Relaxed structures: CrNi9Cu2

One point defect at a time was put into CrNi9Cu2: Ni-on-Cr antisite; Cu-on-Ni antisite (site 1 of 4); Cr-on-Ni antisite (site 3 of 4). The perfect cell has 48 atoms. Its lattice was held, and the atoms relaxed.

CrNi9Cu2 (P4/mmm), spin-polarized, relaxed in r2SCAN:
{"group": "P4/mmm", "cell": {"a": 3.504, "c": 10.519}, "sites": [["Cr", "1a", 0, 0, 0], ["Cu", "2g", 0, 0, 0.3348], ["Ni", "1c", 0.5, 0.5, 0], ["Ni", "2e", 0, 0.5, 0.5], ["Ni", "2h", 0.5, 0.5, 0.3339], ["Ni", "4i", 0, 0.5, 0.1673]]}

CrNi9Cu2 (P4/mmm), spin-polarized, relaxed in PBEsol:
{"group": "P4/mmm", "cell": {"a": 3.481, "c": 10.455}, "sites": [["Cr", "1a", 0, 0, 0], ["Cu", "2g", 0, 0, 0.3334], ["Ni", "1c", 0.5, 0.5, 0], ["Ni", "2e", 0, 0.5, 0.5], ["Ni", "2h", 0.5, 0.5, 0.3328], ["Ni", "4i", 0, 0.5, 0.1631]]}

A neutral Ni-on-Cr antisite in CrNi9Cu2 (P4/mmm), 48-atom cell, spin-polarized, relaxed in r2SCAN:
{"group": "I4/mmm", "cell": {"a": 7.009, "c": 21.039}, "sites": [["Cr", "2b", 0, 0, 0.5], ["Cr", "4c", 0, 0.5, 0], ["Cu", "4e", 0, 0, 0.1678], ["Cu", "4e", 0, 0, 0.3324], ["Cu", "8g", 0, 0.5, 0.1667], ["Ni", "2a", 0, 0, 0], ["Ni", "8h", 0.2493, 0.2493, 0], ["Ni", "16m", 0.2498, 0.2498, 0.1667], ["Ni", "16n", 0, 0.2478, 0.0832], ["Ni", "16n", 0, 0.2496, 0.4165], ["Ni", "16n", 0, 0.2508, 0.2501]]}

A neutral Ni-on-Cr antisite in CrNi9Cu2 (P4/mmm), 48-atom cell, spin-polarized, relaxed in PBEsol (doubtful):
{"group": "I4/mmm", "cell": {"a": 6.961, "c": 20.911}, "sites": [["Cr", "2b", 0, 0, 0.5], ["Cr", "4c", 0, 0.5, 0], ["Cu", "4e", 0, 0, 0.1667], ["Cu", "4e", 0, 0, 0.3331], ["Cu", "8g", 0, 0.5, 0.1663], ["Ni", "2a", 0, 0, 0], ["Ni", "8h", 0.2478, 0.2478, 0.5], ["Ni", "16m", 0.2499, 0.2499, 0.1663], ["Ni", "16n", 0, 0.2497, 0.4183], ["Ni", "16n", 0, 0.2504, 0.0818], ["Ni", "16n", 0, 0.2504, 0.2499]]}

A neutral Cu-on-Ni antisite (site 1 of 4) in CrNi9Cu2 (P4/mmm), 48-atom cell, spin-polarized, relaxed in r2SCAN:
{"group": "I4/mmm", "cell": {"a": 7.009, "c": 21.039}, "sites": [["Cr", "8h", 0.2471, 0.2471, 0.5], ["Cu", "2a", 0, 0, 0], ["Cu", "16m", 0.25, 0.25, 0.3326], ["Ni", "2b", 0, 0, 0.5], ["Ni", "4c", 0, 0.5, 0], ["Ni", "4e", 0, 0, 0.1666], ["Ni", "4e", 0, 0, 0.3328], ["Ni", "8g", 0, 0.5, 0.1671], ["Ni", "16n", 0, 0.25, 0.416], ["Ni", "16n", 0, 0.25, 0.2499], ["Ni", "16n", 0, 0.2505, 0.0838]]}

A neutral Cu-on-Ni antisite (site 1 of 4) in CrNi9Cu2 (P4/mmm), 48-atom cell, spin-polarized, relaxed in PBEsol:
{"group": "I4/mmm", "cell": {"a": 6.961, "c": 20.911}, "sites": [["Cr", "8h", 0.2463, 0.2463, 0], ["Cu", "2b", 0, 0, 0.5], ["Cu", "16m", 0.2498, 0.2498, 0.3332], ["Ni", "2a", 0, 0, 0], ["Ni", "4c", 0, 0.5, 0], ["Ni", "4e", 0, 0, 0.1666], ["Ni", "4e", 0, 0, 0.3338], ["Ni", "8g", 0, 0.5, 0.1666], ["Ni", "16n", 0, 0.2499, 0.25], ["Ni", "16n", 0, 0.2502, 0.0821], ["Ni", "16n", 0, 0.2505, 0.4184]]}

A neutral Cr-on-Ni antisite (site 3 of 4) in CrNi9Cu2 (P4/mmm), 48-atom cell, spin-polarized, relaxed in r2SCAN:
{"group": "I4mm", "cell": {"a": 7.009, "c": 21.039}, "sites": [["Cr", "2a", 0, 0, 0.4168], ["Cr", "8c", 0.2499, 0.2499, 0.75], ["Cu", "8c", 0.2472, 0.2472, 0.9175], ["Cu", "8c", 0.25, 0.25, 0.0827], ["Ni", "2a", 0, 0, 0.0834], ["Ni", "2a", 0, 0, 0.2505], ["Ni", "2a", 0, 0, 0.5825], ["Ni", "2a", 0, 0, 0.7496], ["Ni", "2a", 0, 0, 0.9166], ["Ni", "4b", 0, 0.5, 0.0843], ["Ni", "4b", 0, 0.5, 0.2491], ["Ni", "4b", 0, 0.5, 0.4172], ["Ni", "8d", 0, 0.2494, 0.1664], ["Ni", "8d", 0, 0.2494, 0.0004], ["Ni", "8d", 0, 0.2499, 0.8332], ["Ni", "8d", 0, 0.25, 0.6662], ["Ni", "8d", 0, 0.252, 0.5007], ["Ni", "8d", 0, 0.2527, 0.3328]]}

A neutral Cr-on-Ni antisite (site 3 of 4) in CrNi9Cu2 (P4/mmm), 48-atom cell, spin-polarized, relaxed in PBEsol:
{"group": "I4mm", "cell": {"a": 6.961, "c": 20.911}, "sites": [["Cr", "2a", 0, 0, 0.4168], ["Cr", "8c", 0.25, 0.25, 0.2499], ["Cu", "8c", 0.2475, 0.2475, 0.9169], ["Cu", "8c", 0.2495, 0.2495, 0.5831], ["Ni", "2a", 0, 0, 0.0837], ["Ni", "2a", 0, 0, 0.2502], ["Ni", "2a", 0, 0, 0.5833], ["Ni", "2a", 0, 0, 0.7496], ["Ni", "2a", 0, 0, 0.9162], ["Ni", "4b", 0, 0.5, 0.0844], ["Ni", "4b", 0, 0.5, 0.2496], ["Ni", "4b", 0, 0.5, 0.4163], ["Ni", "8d", 0, 0.2492, 0.4991], ["Ni", "8d", 0, 0.2495, 0.3324], ["Ni", "8d", 0, 0.2496, 0.1685], ["Ni", "8d", 0, 0.2499, 0.6685], ["Ni", "8d", 0, 0.2502, 0.8312], ["Ni", "8d", 0, 0.2504, 0.0004]]}
